Crystal record: Ni3PdAl4Pb4 (P-43m)

This crystal was modelled from NiAlGe (F-43m) by replacing Ge by Pb, then replacing 25% of the Ni by Pd in an ordered pattern.

How was it computed?
We optimised the atoms and lattice with plane-wave r2SCAN in VASP, keeping the symmetry. For comparison we relaxed it with the machine-learned potential PET-OMat-S.

Computing times, on virtual CPUs of a shared AMD EPYC server
Method | k-points | One run
r2SCAN (VASP) | 6×6×6 | 2.3 min on 6 CPUs
PET-OMat-S | n/a | under 1 s on 1 CPU
One run is the wall time to compute the 12-atom cell from scratch, at fixed geometry with those k-points, plus any analysis of its bands, orbitals and charges, which differs between methods.

The properties listed below are for a state with no moment on Ni. The density of states is a broadened average over interpolated bands, and can be 20% or more from the value at the Fermi level itself.

What does the calculation predict?
Property | r2SCAN | PET-OMat-S
Formation energy (eV/atom) | −0.129 | −0.108
Volume per atom (Å³) | 19.14 | 19.60
Bulk modulus (GPa) | n/a | 87
Density of states within 0.4 eV of E_F (states/eV per atom) | 0.33 | n/a

It has no band gap in r2SCAN. The force field EAM disagrees on the volume per atom, giving 22.27 Å³.

What is known of its stability?
At 0 K, PET-OMat-S finds no imaginary vibration at the zone centre.

Where are the atoms?
{"space_group": "P-43m (No. 215)", "abc_angstrom": [6.124, 6.124, 6.124], "angles": [90, 90, 90], "sites": [["Al", "4e", 0.2504, 0.2504, 0.2504], ["Pd", "1a", 0, 0, 0], ["Ni", "3c", 0, 0.5, 0.5], ["Pb", "4e", 0.2595, 0.2595, 0.7405]]}